Relaxed structures: SnGe2Te3

Hydrostatic pressure was applied to SnGe2Te3. The atoms and the lattice relaxed at each pressure.

SnGe2Te3 (I4/mmm), at 1.5 GPa, relaxed in PBEsol (GPAW):
{"group": "I4/mmm", "cell": {"a": 4.235, "c": 17.903}, "sites": [["Ge", "4e", 0, 0, 0.3323], ["Sn", "2a", 0, 0, 0], ["Te", "2b", 0, 0, 0.5], ["Te", "4e", 0, 0, 0.1715]]}

SnGe2Te3 (I4/mmm), at 3 GPa, relaxed in PBEsol (GPAW):
{"group": "I4/mmm", "cell": {"a": 4.201, "c": 17.751}, "sites": [["Ge", "4e", 0, 0, 0.3325], ["Sn", "2a", 0, 0, 0], ["Te", "2b", 0, 0, 0.5], ["Te", "4e", 0, 0, 0.1714]]}

SnGe2Te3 (I4/mmm), at 4.5 GPa, relaxed in PBEsol (GPAW):
{"group": "I4/mmm", "cell": {"a": 4.168, "c": 17.616}, "sites": [["Ge", "4e", 0, 0, 0.3326], ["Sn", "2a", 0, 0, 0], ["Te", "2b", 0, 0, 0.5], ["Te", "4e", 0, 0, 0.1711]]}

SnGe2Te3 (I4/mmm), at 6 GPa, relaxed in PBEsol (GPAW):
{"group": "I4/mmm", "cell": {"a": 4.141, "c": 17.498}, "sites": [["Ge", "4e", 0, 0, 0.3328], ["Sn", "2a", 0, 0, 0], ["Te", "2b", 0, 0, 0.5], ["Te", "4e", 0, 0, 0.1711]]}
